Cubic KIrIn from first principles

KIrIn was derived from KPtIn (F-43m; itself made from PtIn2 by substitution) by replacing Pt by Ir.

Structure relaxed by PBE in the program VASP. Relaxed separately: the machine-learned potential SevenNet-0.

Computing times, on virtual CPUs of a shared server
Method | k-points | One run
PBE (VASP) | 10×10×10 | not given
r2SCAN (GPAW) | 10×10×10 | 3.8 min on 2 CPUs
SevenNet-0 | n/a | under 1 s on 1 CPU
One run is the wall time to compute the 3-atom cell from scratch, at fixed geometry with those k-points, plus any analysis of its bands, orbitals and charges, which differs between methods.

The density of states is a broadened average over interpolated bands, and can be 20% or more from the value at the Fermi level itself. The Fermi velocity is from interpolated bands, which at times puts it 10 to 20% too low.

The crystal is cubic (F-43m). Its primitive cell in fractional coordinates:
a, b, c = 4.817, 4.817, 4.817 Å; α, β, γ = 60°, 60°, 60°
K 0.75 0.75 0.75
In 0.25 0.25 0.25
Ir 0 0 0

At 0 K, SevenNet-0 finds no imaginary vibration in a supercell of 24 atoms. In PBE it is unstable against its elements.

Formation energy (eV/atom): PBE gives 0.593, SevenNet-0 gives 0.489
Volume per atom (Å³): PBE gives 26.34, SevenNet-0 gives 26.47
Bulk modulus (GPa): SevenNet-0 gives 42
Density of states at E_F (states/eV per atom): PBE gives 0.81
Mean Fermi velocity (10⁵ m/s): PBE gives 3.1

It has no band gap in PBE, and the states at the Fermi level are mainly Ir d.